Relaxed structures: MoVS4

One point defect at a time was put into MoVS4: V-on-Mo antisite; S vacancy (next to 3 V). The perfect cell has 24 atoms. Its lattice was held, and the atoms relaxed.

A neutral V-on-Mo antisite in MoVS4 (P-6m2), 24-atom cell, spin-polarized, relaxed in rev-vdW-DF2 (VASP):
{"group": "P-6m2", "cell": {"a": 6.328, "c": 12.066}, "sites": [["Mo", "3k", 0.0005, 0.5002, 0.5], ["S", "2g", 0, 0, 0.1229], ["S", "2h", "1/3", "2/3", 0.3702], ["S", "6n", 0.3266, 0.1633, 0.3732], ["S", "6n", 0.5001, 0.0001, 0.123], ["V", "1b", 0, 0, 0.5], ["V", "1c", "1/3", "2/3", 0], ["V", "3j", 0.3333, 0.1666, 0]]}

A neutral S vacancy (next to 3 V) in MoVS4 (P-6m2), 24-atom cell, spin-polarized, relaxed in rev-vdW-DF2 (VASP):
{"group": "P3m1", "cell": {"a": 6.328, "c": 12.066}, "sites": [["Mo", "1a", 0, 0, 0.5013], ["Mo", "3d", 0.5, 0, 0.5009], ["S", "1a", 0, 0, 0.077], ["S", "1b", "1/3", "2/3", 0.3711], ["S", "1b", "1/3", "2/3", 0.6308], ["S", "3d", 0, 0.5, 0.1304], ["S", "3d", 0.0037, 0.5019, 0.8766], ["S", "3d", 0.3326, 0.1663, 0.371], ["S", "3d", 0.3334, 0.1667, 0.631], ["V", "1b", "1/3", "2/3", 0.0035], ["V", "3d", 0.3746, 0.1873, 0.0031]]}
